Relaxed structures: MnGa

Films of MnGa with (110) faces were cut to different thicknesses. Each has the bulk's composition, and bare surfaces. Indices refer to the conventional cell of the ordered crystal (P4/mmm). On the cubic axes of the simpler crystal in which Mn and Ga aren't told apart, (110) is of the type {100}. The in-plane lattice was held at the bulk's, and all atoms relaxed.

The (110) surface of MnGa (P4/mmm), 3.8 Å film, spin-polarized, relaxed in PBE (VASP):
4
Lattice="3.6567 0 0 0 3.8314 0 0 0 14.9157" pbc="T T F"
Mn 1.828 0 6.428
Ga 0 1.916 6.393
Ga 0 0 8.523
Mn 1.828 1.916 8.487
